CaNi2O4 (P2/c)

The starting structure is Materials Project mp-1342975.

Method
VASP relaxed the atoms and the lattice in PBE+U, with PBE PAW potentials (O, Ca_pv, Ni_pv), a 520 eV cutoff, Gaussian smearing of 0.05 eV, U = 6.2 eV on Ni d and 4×5×2 k-points along the computed cell's own vectors. r2SCAN was run once at that geometry, with no U, from the same starting spins. The spins are collinear and spin–orbit coupling is left out, so no moment has an orbital part. An atom's moment is the part within a sphere round it, so the atoms' moments needn't add up to the cell's. In a test, such moments on V to Ni lay typically 0.2 to 0.4 μB from measured ordered moments. In a test, a search of spin orders like the one below ended with antiparallel spins for three in four known antiferromagnets, and with parallel ones for seven in eight ferromagnets.

Computing times, on virtual CPUs of a shared Intel Xeon server
Method | k-points | Work | Runs | Total CPU time
PBE+U (VASP) | 4×5×2 | 1 cell of 28 atoms, relaxed | 8 | 11 h
r2SCAN (VASP) | 4×5×2 | 1 cell of 28 atoms, fixed geometry | 1 | 3 h
A total includes any relaxation, mostly from another method's geometry, and further runs for band edges, spin states, other properties or references, whose cells and meshes can differ.

The PBE+U formation energy is against the pure elements, each relaxed by the same method but with no U on Ni. It includes the fitted corrections of Wang et al. (2021) that the Materials Project uses: −0.687 eV for each O and −2.541 eV for each Ni. In a test on known compounds, such values lay typically 0.05 eV per atom from measured enthalpies, and over 0.18 in one case of ten. It doesn't show whether the crystal is stable against other compounds.

Structure
The crystal is monoclinic, P2/c (No. 13), with a = 5.901 Å, b = 4.988 Å, c = 12.066 Å, β = 115.3°. These and the sites are of the conventional cell, and the computed one has 28 atoms.

Element | Site | Position | Spin moment in PBE+U (μB) | Spin moment in r2SCAN (μB)
O | 4g | 0.3079, 0.1715, 0.0970 | −0.09 | 0.03
O | 4g | 0.1940, 0.1852, 0.4133 | −0.12 | 0.01
O | 4g | 0.1145, 0.6714, 0.1040 | −0.03 | 0.09
O | 4g | 0.6166, 0.6780, 0.0997 | −0.04 | 0.09
Ca | 2f | 1/2, 0.1379, 3/4 | 0.00 | 0.01
Ca | 2e | 0, 0.4757, 1/4 | 0.01 | 0.02
Ni | 4g | 0.2590, 0.4954, 0.0091 | 1.16 | 0.88
Ni | 2a | 0, 0, 0 | 1.18 | 0.87
Ni | 2d | 1/2, 0, 0 | 1.16 | 0.87

Results
Net spin moment of the 28-atom cell: PBE+U gives 8.00 μB, r2SCAN gives 8.00 μB
Formation energy: PBE+U gives −1.689 eV/atom
Volume: PBE+U gives 11.47 Å³ per atom

In PBE+U the state given has parallel spins, and a gap at the computed k-points. Its spins started with sizes of 3 μB on Ni. The crystal was first relaxed from a start with parallel spins, and two other patterns of signs were then tried at that geometry. The first state is the one given. The nearest other had antiparallel spins that cancel, and lay 2 meV per atom of Ni above it. So small a difference leaves the true order open. The relaxation kept the symmetry of the atoms and their starting spins. Any distortions of under 0.02 Å were then averaged out.